Relaxed structures: ZrNiCuAl

In ZrNiCuAl, one Al atom in 8 (next to 6 Ni) was replaced by Ga, Cd or Hg. All runs used one cell of 32 atoms, in which the atoms and the lattice relaxed.

ZrNiCuAl (P-3m1), relaxed in r2SCAN+rVV10+SOC:
{"group": "P-3m1", "cell": {"a": 4.13, "c": 7.995}, "sites": [["Al", "1a", 0, 0, 0], ["Al", "1b", 0, 0, 0.5], ["Cu", "2d", "1/3", "2/3", 0.5859], ["Ni", "2d", "1/3", "2/3", 0.9162], ["Zr", "2d", "1/3", "2/3", 0.2405]]}

Ga substituting for Al (next to 6 Ni) in ZrNiCuAl (P-3m1), 1 in 8, relaxed in r2SCAN:
{"group": "P-3m1", "cell": {"a": 8.275, "c": 8.025}, "sites": [["Al", "1b", 0, 0, 0.5], ["Al", "3e", 0, 0.5, 0], ["Al", "3f", 0, 0.5, 0.5], ["Cu", "2d", "1/3", "2/3", 0.5863], ["Cu", "6i", 0.1667, 0.3335, 0.4143], ["Ga", "1a", 0, 0, 0], ["Ni", "2d", "1/3", "2/3", 0.916], ["Ni", "6i", 0.1672, 0.3344, 0.0837], ["Zr", "2d", "1/3", "2/3", 0.2401], ["Zr", "6i", 0.1662, 0.3325, 0.7596]]}

Ga substituting for Al (next to 6 Ni) in ZrNiCuAl (P-3m1), 1 in 8, relaxed in PBEsol:
{"group": "P-3m1", "cell": {"a": 8.254, "c": 7.938}, "sites": [["Al", "1b", 0, 0, 0.5], ["Al", "3e", 0, 0.5, 0], ["Al", "3f", 0, 0.5, 0.5], ["Cu", "2d", "1/3", "2/3", 0.4127], ["Cu", "6i", 0.1668, 0.3336, 0.5864], ["Ga", "1a", 0, 0, 0], ["Ni", "2d", "1/3", "2/3", 0.0847], ["Ni", "6i", 0.1671, 0.3343, 0.9156], ["Zr", "2d", "1/3", "2/3", 0.7594], ["Zr", "6i", 0.1661, 0.3323, 0.2408]]}

Ga substituting for Al (next to 6 Ni) in ZrNiCuAl (P-3m1), 1 in 8, relaxed in HSE06:
{"group": "P-3m1", "cell": {"a": 8.295, "c": 8.021}, "sites": [["Al", "1b", 0, 0, 0.5], ["Al", "3e", 0, 0.5, 0], ["Al", "3f", 0, 0.5, 0.5], ["Cu", "2d", "1/3", "2/3", 0.5868], ["Cu", "6i", 0.1668, 0.3336, 0.414], ["Ga", "1a", 0, 0, 0], ["Ni", "2d", "1/3", "2/3", 0.9166], ["Ni", "6i", 0.1675, 0.335, 0.0832], ["Zr", "2d", "1/3", "2/3", 0.2377], ["Zr", "6i", 0.1662, 0.3325, 0.7621]]}

Cd substituting for Al (next to 6 Ni) in ZrNiCuAl (P-3m1), 1 in 8, relaxed in r2SCAN:
{"group": "P-3m1", "cell": {"a": 8.336, "c": 8.006}, "sites": [["Al", "1b", 0, 0, 0.5], ["Al", "3e", 0, 0.5, 0], ["Al", "3f", 0, 0.5, 0.5], ["Cd", "1a", 0, 0, 0], ["Cu", "2d", "1/3", "2/3", 0.5856], ["Cu", "6i", 0.1662, 0.3323, 0.4147], ["Ni", "2d", "1/3", "2/3", 0.9151], ["Ni", "6i", 0.1726, 0.3452, 0.0869], ["Zr", "2d", "1/3", "2/3", 0.2412], ["Zr", "6i", 0.1681, 0.3363, 0.7602]]}

Cd substituting for Al (next to 6 Ni) in ZrNiCuAl (P-3m1), 1 in 8, relaxed in PBEsol:
{"group": "P-3m1", "cell": {"a": 8.312, "c": 7.92}, "sites": [["Al", "1b", 0, 0, 0.5], ["Al", "3e", 0, 0.5, 0], ["Al", "3f", 0, 0.5, 0.5], ["Cd", "1a", 0, 0, 0], ["Cu", "2d", "1/3", "2/3", 0.587], ["Cu", "6i", 0.1663, 0.3326, 0.4142], ["Ni", "2d", "1/3", "2/3", 0.9148], ["Ni", "6i", 0.1724, 0.3449, 0.0876], ["Zr", "2d", "1/3", "2/3", 0.242], ["Zr", "6i", 0.1677, 0.3355, 0.7599]]}

Cd substituting for Al (next to 6 Ni) in ZrNiCuAl (P-3m1), 1 in 8, relaxed in HSE06:
{"group": "P-3m1", "cell": {"a": 8.357, "c": 8.006}, "sites": [["Al", "1b", 0, 0, 0.5], ["Al", "3e", 0, 0.5, 0], ["Al", "3f", 0, 0.5, 0.5], ["Cd", "1a", 0, 0, 0], ["Cu", "2d", "1/3", "2/3", 0.5855], ["Cu", "6i", 0.1663, 0.3326, 0.4144], ["Ni", "2d", "1/3", "2/3", 0.9146], ["Ni", "6i", 0.1732, 0.3464, 0.086], ["Zr", "2d", "1/3", "2/3", 0.2381], ["Zr", "6i", 0.1683, 0.3366, 0.7625]]}

Hg substituting for Al (next to 6 Ni) in ZrNiCuAl (P-3m1), 1 in 8, relaxed in r2SCAN:
{"group": "P-3m1", "cell": {"a": 8.338, "c": 8.01}, "sites": [["Al", "1b", 0, 0, 0.5], ["Al", "3e", 0, 0.5, 0], ["Al", "3f", 0, 0.5, 0.5], ["Cu", "2d", "1/3", "2/3", 0.5864], ["Cu", "6i", 0.1663, 0.3326, 0.415], ["Hg", "1a", 0, 0, 0], ["Ni", "2d", "1/3", "2/3", 0.9151], ["Ni", "6i", 0.1733, 0.3466, 0.0871], ["Zr", "2d", "1/3", "2/3", 0.2416], ["Zr", "6i", 0.1677, 0.3355, 0.7601]]}

Hg substituting for Al (next to 6 Ni) in ZrNiCuAl (P-3m1), 1 in 8, relaxed in PBEsol:
{"group": "P-3m1", "cell": {"a": 8.313, "c": 7.924}, "sites": [["Al", "1b", 0, 0, 0.5], ["Al", "3e", 0, 0.5, 0], ["Al", "3f", 0, 0.5, 0.5], ["Cu", "2d", "1/3", "2/3", 0.5878], ["Cu", "6i", 0.1664, 0.3328, 0.4145], ["Hg", "1a", 0, 0, 0], ["Ni", "2d", "1/3", "2/3", 0.9149], ["Ni", "6i", 0.1732, 0.3463, 0.0879], ["Zr", "2d", "1/3", "2/3", 0.2425], ["Zr", "6i", 0.1674, 0.3347, 0.7598]]}

Hg substituting for Al (next to 6 Ni) in ZrNiCuAl (P-3m1), 1 in 8, relaxed in r2SCAN+rVV10+SOC:
{"group": "P-3m1", "cell": {"a": 8.312, "c": 7.984}, "sites": [["Al", "1b", 0, 0, 0.5], ["Al", "3e", 0, 0.5, 0], ["Al", "3f", 0, 0.5, 0.5], ["Cu", "2d", "1/3", "2/3", 0.4134], ["Cu", "6i", 0.1664, 0.3327, 0.5848], ["Hg", "1a", 0, 0, 0], ["Ni", "2d", "1/3", "2/3", 0.085], ["Ni", "6i", 0.173, 0.346, 0.9127], ["Zr", "2d", "1/3", "2/3", 0.7583], ["Zr", "6i", 0.1674, 0.3349, 0.2399]]}

Hg substituting for Al (next to 6 Ni) in ZrNiCuAl (P-3m1), 1 in 8, relaxed in HSE06:
{"group": "P-3m1", "cell": {"a": 8.358, "c": 8.009}, "sites": [["Al", "1b", 0, 0, 0.5], ["Al", "3e", 0, 0.5, 0], ["Al", "3f", 0, 0.5, 0.5], ["Cu", "2d", "1/3", "2/3", 0.5866], ["Cu", "6i", 0.1665, 0.3331, 0.4148], ["Hg", "1a", 0, 0, 0], ["Ni", "2d", "1/3", "2/3", 0.9146], ["Ni", "6i", 0.1739, 0.3478, 0.0861], ["Zr", "2d", "1/3", "2/3", 0.2386], ["Zr", "6i", 0.1677, 0.3353, 0.7624]]}
